Relaxed structures: GaVO4

In GaVO4, one V atom in 6 was replaced by Ti or Nb. All runs used one cell of 36 atoms, in which the atoms and the lattice relaxed.

GaVO4 (Cmcm), relaxed in HSE12s:
{"group": "Cmcm", "cell": {"a": 5.524, "b": 8.181, "c": 6.014}, "sites": [["Ga", "4a", 0, 0, 0], ["O", "8f", 0, 0.2369, 0.0339], ["O", "8g", 0.2343, 0.0237, 0.75], ["V", "4c", 0, 0.3559, 0.25]]}

Ti substituting for V in GaVO4 (Cmcm), 1 in 6, spin-polarized, relaxed in r2SCAN:
{"group": "C2", "cell": {"a": 13.283, "b": 8.228, "c": 8.216, "beta": 112.4}, "sites": [["Ga", "4c", 0.0836, 0.4147, 0.4169], ["Ga", "4c", 0.0842, 0.9176, 0.9157], ["Ga", "4c", 0.2493, 0.4154, 0.2515], ["O", "4c", 0.072, 0.654, 0.4245], ["O", "4c", 0.0778, 0.9383, 0.1553], ["O", "4c", 0.0781, 0.394, 0.6556], ["O", "4c", 0.0793, 0.6864, 0.9207], ["O", "4c", 0.0895, 0.8984, 0.6741], ["O", "4c", 0.0918, 0.4338, 0.1849], ["O", "4c", 0.0937, 0.1536, 0.9062], ["O", "4c", 0.0942, 0.1771, 0.4092], ["O", "4c", 0.2415, 0.1778, 0.2618], ["O", "4c", 0.2418, 0.1549, 0.7618], ["O", "4c", 0.2455, 0.4361, 0.4923], ["O", "4c", 0.2471, 0.8982, 0.9897], ["Ti", "2a", 0, 0.5591, 0], ["V", "2b", 0, 0.7746, 0.5], ["V", "4c", 0.1668, 0.0587, 0.3332], ["V", "4c", 0.1673, 0.2741, 0.8338]]}

Ti substituting for V in GaVO4 (Cmcm), 1 in 6, spin-polarized, relaxed in PBEsol:
{"group": "C2", "cell": {"a": 13.318, "b": 8.237, "c": 8.233, "beta": 112.47}, "sites": [["Ga", "4c", 0.0837, 0.4151, 0.4172], ["Ga", "4c", 0.0842, 0.9159, 0.916], ["Ga", "4c", 0.2494, 0.4156, 0.2513], ["O", "4c", 0.0725, 0.654, 0.4261], ["O", "4c", 0.0779, 0.9396, 0.1557], ["O", "4c", 0.0779, 0.3939, 0.6557], ["O", "4c", 0.0783, 0.6867, 0.9219], ["O", "4c", 0.0894, 0.898, 0.6742], ["O", "4c", 0.0923, 0.4344, 0.1859], ["O", "4c", 0.0937, 0.1526, 0.9061], ["O", "4c", 0.0943, 0.1774, 0.4093], ["O", "4c", 0.2406, 0.1549, 0.7607], ["O", "4c", 0.2414, 0.1779, 0.2619], ["O", "4c", 0.2458, 0.4362, 0.4929], ["O", "4c", 0.2474, 0.8975, 0.9898], ["Ti", "2a", 0, 0.5603, 0], ["V", "2b", 0, 0.7745, 0.5], ["V", "4c", 0.1667, 0.059, 0.3331], ["V", "4c", 0.1668, 0.2739, 0.8336]]}

Ti substituting for V in GaVO4 (Cmcm), 1 in 6, spin-polarized, relaxed in HSE06:
{"group": "C2", "cell": {"a": 13.307, "b": 8.27, "c": 8.216, "beta": 112.73}, "sites": [["Ga", "4c", 0.0835, 0.4145, 0.4169], ["Ga", "4c", 0.0842, 0.9197, 0.9154], ["Ga", "4c", 0.2493, 0.4151, 0.2517], ["O", "4c", 0.07, 0.6535, 0.424], ["O", "4c", 0.0777, 0.9394, 0.1553], ["O", "4c", 0.0785, 0.3915, 0.6556], ["O", "4c", 0.0792, 0.6863, 0.9207], ["O", "4c", 0.0897, 0.8956, 0.6739], ["O", "4c", 0.091, 0.4361, 0.1836], ["O", "4c", 0.095, 0.1539, 0.9048], ["O", "4c", 0.0952, 0.1775, 0.4075], ["O", "4c", 0.2397, 0.1782, 0.2627], ["O", "4c", 0.2417, 0.1544, 0.7646], ["O", "4c", 0.2453, 0.4391, 0.492], ["O", "4c", 0.247, 0.8959, 0.9898], ["Ti", "2a", 0, 0.5597, 0], ["V", "2b", 0, 0.7731, 0.5], ["V", "4c", 0.1667, 0.0599, 0.3331], ["V", "4c", 0.1678, 0.2729, 0.8338]]}

Ti substituting for V in GaVO4 (Cmcm), 1 in 6, spin-polarized, relaxed in HSE12s:
{"group": "C2", "cell": {"a": 13.232, "b": 8.225, "c": 8.168, "beta": 112.77}, "sites": [["Ga", "4c", 0.0835, 0.4144, 0.4167], ["Ga", "4c", 0.0842, 0.9206, 0.9153], ["Ga", "4c", 0.2491, 0.4151, 0.2517], ["O", "4c", 0.0695, 0.6532, 0.4235], ["O", "4c", 0.0776, 0.9395, 0.1553], ["O", "4c", 0.0787, 0.3912, 0.6556], ["O", "4c", 0.0797, 0.6863, 0.9202], ["O", "4c", 0.0897, 0.8953, 0.6738], ["O", "4c", 0.0909, 0.4356, 0.1834], ["O", "4c", 0.0951, 0.1541, 0.9046], ["O", "4c", 0.0953, 0.1776, 0.4074], ["O", "4c", 0.2396, 0.1784, 0.2628], ["O", "4c", 0.242, 0.1542, 0.7652], ["O", "4c", 0.2454, 0.4394, 0.4922], ["O", "4c", 0.247, 0.8957, 0.99], ["Ti", "2a", 0, 0.5597, 0], ["V", "2b", 0, 0.7729, 0.5], ["V", "4c", 0.1666, 0.0602, 0.333], ["V", "4c", 0.1679, 0.2728, 0.8337]]}

Nb substituting for V in GaVO4 (Cmcm), 1 in 6, relaxed in r2SCAN:
{"group": "C2", "cell": {"a": 13.287, "b": 8.252, "c": 8.236, "beta": 111.99}, "sites": [["Ga", "4c", 0.0842, 0.921, 0.9159], ["Ga", "4c", 0.0861, 0.4134, 0.4233], ["Ga", "4c", 0.247, 0.9138, 0.7439], ["Nb", "2a", 0, 0.559, 0], ["O", "4c", 0.073, 0.6522, 0.4272], ["O", "4c", 0.0774, 0.9411, 0.1548], ["O", "4c", 0.0775, 0.3938, 0.6572], ["O", "4c", 0.0785, 0.6899, 0.9216], ["O", "4c", 0.0883, 0.8971, 0.6742], ["O", "4c", 0.0939, 0.156, 0.907], ["O", "4c", 0.0941, 0.4303, 0.1891], ["O", "4c", 0.0941, 0.1774, 0.4096], ["O", "4c", 0.2404, 0.1533, 0.7605], ["O", "4c", 0.2415, 0.1775, 0.262], ["O", "4c", 0.2468, 0.4355, 0.4944], ["O", "4c", 0.2469, 0.8977, 0.9891], ["V", "2b", 0, 0.7732, 0.5], ["V", "4c", 0.1661, 0.0592, 0.3323], ["V", "4c", 0.168, 0.2746, 0.834]]}

Nb substituting for V in GaVO4 (Cmcm), 1 in 6, relaxed in PBEsol:
{"group": "C2", "cell": {"a": 13.31, "b": 8.263, "c": 8.245, "beta": 112.1}, "sites": [["Ga", "4c", 0.0842, 0.9209, 0.916], ["Ga", "4c", 0.0861, 0.4136, 0.4234], ["Ga", "4c", 0.247, 0.9139, 0.7441], ["Nb", "2a", 0, 0.5591, 0], ["O", "4c", 0.0729, 0.6523, 0.4273], ["O", "4c", 0.0774, 0.9411, 0.1549], ["O", "4c", 0.0775, 0.3938, 0.6573], ["O", "4c", 0.0784, 0.6895, 0.9216], ["O", "4c", 0.0882, 0.8969, 0.6742], ["O", "4c", 0.0939, 0.4304, 0.1886], ["O", "4c", 0.0939, 0.1561, 0.907], ["O", "4c", 0.0942, 0.1774, 0.4095], ["O", "4c", 0.2402, 0.1534, 0.7607], ["O", "4c", 0.2414, 0.1775, 0.262], ["O", "4c", 0.2468, 0.4357, 0.4943], ["O", "4c", 0.2468, 0.8975, 0.9891], ["V", "2b", 0, 0.7732, 0.5], ["V", "4c", 0.1661, 0.0591, 0.3323], ["V", "4c", 0.1679, 0.2747, 0.8341]]}

Nb substituting for V in GaVO4 (Cmcm), 1 in 6, relaxed in HSE06:
{"group": "C2", "cell": {"a": 13.332, "b": 8.293, "c": 8.245, "beta": 112.4}, "sites": [["Ga", "4c", 0.0843, 0.9208, 0.916], ["Ga", "4c", 0.0862, 0.4133, 0.4236], ["Ga", "4c", 0.247, 0.9137, 0.7438], ["Nb", "2a", 0, 0.5608, 0], ["O", "4c", 0.0716, 0.6514, 0.4283], ["O", "4c", 0.0771, 0.6914, 0.923], ["O", "4c", 0.0776, 0.944, 0.1552], ["O", "4c", 0.0778, 0.391, 0.6573], ["O", "4c", 0.0884, 0.8941, 0.6738], ["O", "4c", 0.0939, 0.4332, 0.1889], ["O", "4c", 0.0952, 0.1548, 0.9056], ["O", "4c", 0.0954, 0.1783, 0.4081], ["O", "4c", 0.2392, 0.1526, 0.762], ["O", "4c", 0.24, 0.1785, 0.2632], ["O", "4c", 0.2469, 0.4383, 0.4946], ["O", "4c", 0.2472, 0.8949, 0.9894], ["V", "2b", 0, 0.7713, 0.5], ["V", "4c", 0.1661, 0.0609, 0.3323], ["V", "4c", 0.1679, 0.2727, 0.8341]]}

Nb substituting for V in GaVO4 (Cmcm), 1 in 6, relaxed in HSE12s:
{"group": "C2", "cell": {"a": 13.264, "b": 8.245, "c": 8.201, "beta": 112.44}, "sites": [["Ga", "4c", 0.0843, 0.921, 0.9159], ["Ga", "4c", 0.0862, 0.4133, 0.4236], ["Ga", "4c", 0.247, 0.9137, 0.7437], ["Nb", "2a", 0, 0.561, 0], ["O", "4c", 0.0714, 0.651, 0.4283], ["O", "4c", 0.0771, 0.692, 0.9231], ["O", "4c", 0.0776, 0.9445, 0.1552], ["O", "4c", 0.0779, 0.3906, 0.6574], ["O", "4c", 0.0884, 0.8937, 0.6736], ["O", "4c", 0.094, 0.4333, 0.1891], ["O", "4c", 0.0953, 0.1546, 0.9054], ["O", "4c", 0.0955, 0.1786, 0.4081], ["O", "4c", 0.2391, 0.1522, 0.7622], ["O", "4c", 0.24, 0.1787, 0.2634], ["O", "4c", 0.247, 0.4386, 0.4948], ["O", "4c", 0.2473, 0.8946, 0.9896], ["V", "2b", 0, 0.7709, 0.5], ["V", "4c", 0.1661, 0.0613, 0.3323], ["V", "4c", 0.168, 0.2724, 0.8341]]}
